Relaxed structures: MoVS2Se2

In MoVS2Se2, one Se atom in 8 (next to 3 Mo) was replaced by As, Br or Sb. All runs used one cell of 24 atoms, in which the atoms and the lattice relaxed.

As substituting for Se (next to 3 Mo) in MoVS2Se2 (P3m1), 1 in 8, spin-polarized, relaxed in PBE+D3(BJ) (VASP):
{"group": "P3m1", "cell": {"a": 6.439, "c": 11.975}, "sites": [["As", "1a", 0, 0, 0.8918], ["Mo", "1b", "1/3", "2/3", 0.7454], ["Mo", "3d", 0.3324, 0.1662, 0.7448], ["S", "1a", 0, 0, 0.6195], ["S", "1b", "1/3", "2/3", 0.1244], ["S", "3d", 0.0015, 0.5008, 0.6192], ["S", "3d", 0.3313, 0.1656, 0.1244], ["Se", "1b", "1/3", "2/3", 0.3798], ["Se", "3d", 0.3342, 0.1671, 0.3803], ["Se", "3d", 0.5002, 0.0004, 0.8877], ["V", "1a", 0, 0, 0.2438], ["V", "3d", 0.5002, 0.0005, 0.2419]]}

Br substituting for Se (next to 3 Mo) in MoVS2Se2 (P3m1), 1 in 8, spin-polarized, relaxed in PBE+D3(BJ) (VASP):
{"group": "P3m1", "cell": {"a": 6.418, "c": 12.07}, "sites": [["Br", "1a", 0, 0, 0.8957], ["Mo", "1b", "1/3", "2/3", 0.7466], ["Mo", "3d", 0.3349, 0.1674, 0.7479], ["S", "1a", 0, 0, 0.6219], ["S", "1b", "1/3", "2/3", 0.1229], ["S", "3d", 0.3338, 0.1669, 0.123], ["S", "3d", 0.5017, 0.0033, 0.62], ["Se", "1b", "1/3", "2/3", 0.3768], ["Se", "3d", 0.001, 0.5005, 0.8905], ["Se", "3d", 0.3331, 0.1666, 0.3765], ["V", "1a", 0, 0, 0.2403], ["V", "3d", 0.0003, 0.5002, 0.2406]]}

Sb substituting for Se (next to 3 Mo) in MoVS2Se2 (P3m1), 1 in 8, spin-polarized, relaxed in PBE+D3(BJ) (VASP):
{"group": "P3m1", "cell": {"a": 6.44, "c": 12.09}, "sites": [["Mo", "1b", "1/3", "2/3", 0.7426], ["Mo", "3d", 0.3332, 0.1666, 0.7416], ["S", "1a", 0, 0, 0.6187], ["S", "1b", "1/3", "2/3", 0.1255], ["S", "3d", 0.0002, 0.5001, 0.6171], ["S", "3d", 0.3308, 0.1654, 0.1269], ["Sb", "1a", 0, 0, 0.9135], ["Se", "1b", "1/3", "2/3", 0.3789], ["Se", "3d", 0.0004, 0.5002, 0.8841], ["Se", "3d", 0.3349, 0.1674, 0.3796], ["V", "1a", 0, 0, 0.2459], ["V", "3d", 0.0006, 0.5003, 0.2423]]}
